Relaxed structures: Sc3AlO6

In Sc3AlO6, every Al atom was replaced by Y or In. Each began in the structure of Sc3AlO6, and the atoms and the lattice relaxed within its symmetry.

Sc3AlO6 (R-3), relaxed in r2SCAN (our DFT code):
{"group": "R-3", "cell": {"a": 8.681, "c": 10.098}, "sites": [["Al", "3a", 0, 0, 0], ["Al", "3b", 0, 0, 0.5], ["O", "18f", 0.0263, 0.202, 0.4011], ["O", "18f", 0.0269, 0.1846, 0.8843], ["Sc", "18f", 0.0423, 0.268, 0.205]]}

Sc3AlO6 (R-3), relaxed in AM05 (VASP):
{"group": "R-3", "cell": {"a": 8.675, "c": 10.101}, "sites": [["Al", "3a", 0, 0, 0], ["Al", "3b", 0, 0, 0.5], ["O", "18f", 0.0265, 0.2028, 0.4013], ["O", "18f", 0.0271, 0.1847, 0.8838], ["Sc", "18f", 0.0422, 0.268, 0.2052]]}

Sc3AlO6 (R-3), relaxed in TM (VASP):
{"group": "R-3", "cell": {"a": 8.719, "c": 10.129}, "sites": [["Al", "3a", 0, 0, 0], ["Al", "3b", 0, 0, 0.5], ["O", "18f", 0.0256, 0.2008, 0.4009], ["O", "18f", 0.0271, 0.1845, 0.8851], ["Sc", "18f", 0.0423, 0.2682, 0.2045]]}

Sc3AlO6 (R-3), relaxed in r2SCAN+D3(BJ) (our DFT code):
{"group": "R-3", "cell": {"a": 8.658, "c": 10.062}, "sites": [["Al", "3a", 0, 0, 0], ["Al", "3b", 0, 0, 0.5], ["O", "18f", 0.0259, 0.2017, 0.4009], ["O", "18f", 0.027, 0.1847, 0.8844], ["Sc", "18f", 0.0423, 0.2681, 0.2048]]}

Sc3YO6 (R-3), relaxed in r2SCAN (our DFT code):
{"group": "R-3", "cell": {"a": 9.045, "c": 10.791}, "sites": [["O", "18f", 0.0195, 0.2233, 0.3981], ["O", "18f", 0.0275, 0.1905, 0.8617], ["Sc", "18f", 0.0363, 0.2635, 0.2119], ["Y", "3a", 0, 0, 0], ["Y", "3b", 0, 0, 0.5]]}

Sc3YO6 (R-3), relaxed in PBEsol (our DFT code):
{"group": "R-3", "cell": {"a": 8.995, "c": 10.743}, "sites": [["O", "18f", 0.02, 0.2239, 0.3985], ["O", "18f", 0.0278, 0.1906, 0.8616], ["Sc", "18f", 0.0365, 0.2636, 0.212], ["Y", "3a", 0, 0, 0], ["Y", "3b", 0, 0, 0.5]]}

Sc3YO6 (R-3), relaxed in AM05 (VASP):
{"group": "R-3", "cell": {"a": 9.019, "c": 10.765}, "sites": [["O", "18f", 0.0204, 0.2235, 0.3985], ["O", "18f", 0.0278, 0.1905, 0.862], ["Sc", "18f", 0.0365, 0.2636, 0.212], ["Y", "3a", 0, 0, 0], ["Y", "3b", 0, 0, 0.5]]}

Sc3YO6 (R-3), relaxed in r2SCAN+D3(BJ) (our DFT code):
{"group": "R-3", "cell": {"a": 9.017, "c": 10.763}, "sites": [["O", "18f", 0.0189, 0.2232, 0.3981], ["O", "18f", 0.0275, 0.1905, 0.8616], ["Sc", "18f", 0.0364, 0.2636, 0.2118], ["Y", "3a", 0, 0, 0], ["Y", "3b", 0, 0, 0.5]]}

Sc3InO6 (R-3), relaxed in r2SCAN (our DFT code):
{"group": "R-3", "cell": {"a": 8.964, "c": 10.584}, "sites": [["In", "3a", 0, 0, 0], ["In", "3b", 0, 0, 0.5], ["O", "18f", 0.0218, 0.2194, 0.3993], ["O", "18f", 0.0274, 0.1895, 0.8666], ["Sc", "18f", 0.0394, 0.2654, 0.2092]]}

Sc3InO6 (R-3), relaxed in PBEsol (our DFT code):
{"group": "R-3", "cell": {"a": 8.931, "c": 10.555}, "sites": [["In", "3a", 0, 0, 0], ["In", "3b", 0, 0, 0.5], ["O", "18f", 0.0218, 0.2206, 0.3995], ["O", "18f", 0.0277, 0.1897, 0.8656], ["Sc", "18f", 0.0394, 0.2654, 0.2094]]}

Sc3InO6 (R-3), relaxed in AM05 (VASP):
{"group": "R-3", "cell": {"a": 8.955, "c": 10.584}, "sites": [["In", "3a", 0, 0, 0], ["In", "3b", 0, 0, 0.5], ["O", "18f", 0.0222, 0.2205, 0.3996], ["O", "18f", 0.0277, 0.1895, 0.8658], ["Sc", "18f", 0.0394, 0.2653, 0.2095]]}

Sc3InO6 (R-3), relaxed in TM (VASP):
{"group": "R-3", "cell": {"a": 9.007, "c": 10.641}, "sites": [["In", "3a", 0, 0, 0], ["In", "3b", 0, 0, 0.5], ["O", "18f", 0.0207, 0.2195, 0.3993], ["O", "18f", 0.0277, 0.1895, 0.8661], ["Sc", "18f", 0.0395, 0.2655, 0.209]]}

Sc3InO6 (R-3), relaxed in r2SCAN+D3(BJ) (our DFT code):
{"group": "R-3", "cell": {"a": 8.939, "c": 10.554}, "sites": [["In", "3a", 0, 0, 0], ["In", "3b", 0, 0, 0.5], ["O", "18f", 0.0213, 0.2193, 0.3992], ["O", "18f", 0.0275, 0.1896, 0.8665], ["Sc", "18f", 0.0395, 0.2655, 0.2091]]}
